Tetragonal ZrWCoSi2 from first principles

The starting structure is that of Co2ZrSi2 (I4/mmm), with 1/2 of the Co replaced by W in one ordered arrangement.

Structure relaxed by PBEsol in a DFT program. Also run on that structure: the hybrid HSE06 and the hybrid HISS. Relaxed separately: the machine-learned potential SevenNet-0.

Computing times, on virtual CPUs of a shared AMD EPYC server
Method | k-points | One run
PBEsol | 10×10×10 | 53 s on 1 CPU
HSE06 | 10×10×10 | 65 s on 12 CPUs
HISS | 10×10×10 | 72 s on 12 CPUs
SevenNet-0 | n/a | under 1 s on 1 CPU
PBEsol+DMFT (w2dynamics) | 10×10×10 | not given
One run is the wall time to compute the 5-atom cell from scratch, at fixed geometry with those k-points, plus any analysis of its bands, orbitals and charges, which differs between methods. DMFT's k-points and times are for primitive cells, which can have fewer atoms, and one run covers its bands and all the iterations of its loop.

HSE06 tends to make a metal's bands too wide and its moments too large, so a GGA is often nearer to measurement. HISS tends to make a metal's bands too wide and its moments too large, so a GGA is often nearer to measurement. HISS is a doubly range-separated hybrid on PBE, with exact exchange only at middle range. The density of states is a broadened average over interpolated bands, and can be 20% or more from the value at the Fermi level itself. Bulk ZrWCoSi2 was computed with parallel spins. At its relaxed geometry under PBEsol, the lower of two antiparallel starts ends within 15 meV per magnetic atom, so the true order is left open.

Formation energy (eV/atom): PBEsol gives −0.415, SevenNet-0 gives −0.562
Spin moment per atom (μB): PBEsol gives 0.24, HSE06 gives 0.50, HISS gives 0.50
Volume per atom (Å³): PBEsol gives 14.92, SevenNet-0 gives 15.13
Bulk modulus (GPa): PBEsol gives 192, SevenNet-0 gives 194
Density of states at E_F (states/eV per atom): PBEsol gives 0.86, HSE06 gives 0.33, HISS gives 0.32
Shear modulus (GPa): PBEsol gives 53, SevenNet-0 gives 29
Debye temperature from elasticity (K): PBEsol gives 337, SevenNet-0 gives 253
Highest phonon at Γ (cm⁻¹): PBEsol gives 518, SevenNet-0 gives 485

It has no band gap in PBEsol, and the states at the Fermi level are mainly Co d and W d. It has none in HSE06 or HISS either. Dynamical mean-field theory (PBEsol+DMFT in w2dynamics; U = 7.3 eV and J = 0.88 eV on Co d) describes the paramagnet at 600 K. Such results depend on U and J. The paramagnet is a Fermi liquid. It has a mass enhancement of 1.5 and no large unscreened d moment.

At 0 K, PBEsol finds no imaginary vibration at the zone centre.

The crystal is tetragonal (I-4m2). Its primitive cell in extended XYZ format, in Å:
5
Lattice="3.7305 0 0 0 -3.7305 0 1.8653 1.8653 -5.3618" pbc="T T T"
Si 1.865 -1.865 -1.15
Si 3.731 0 -4.212
Co 3.731 -1.865 -2.681
Zr 0 0 0
W 1.865 0 -2.681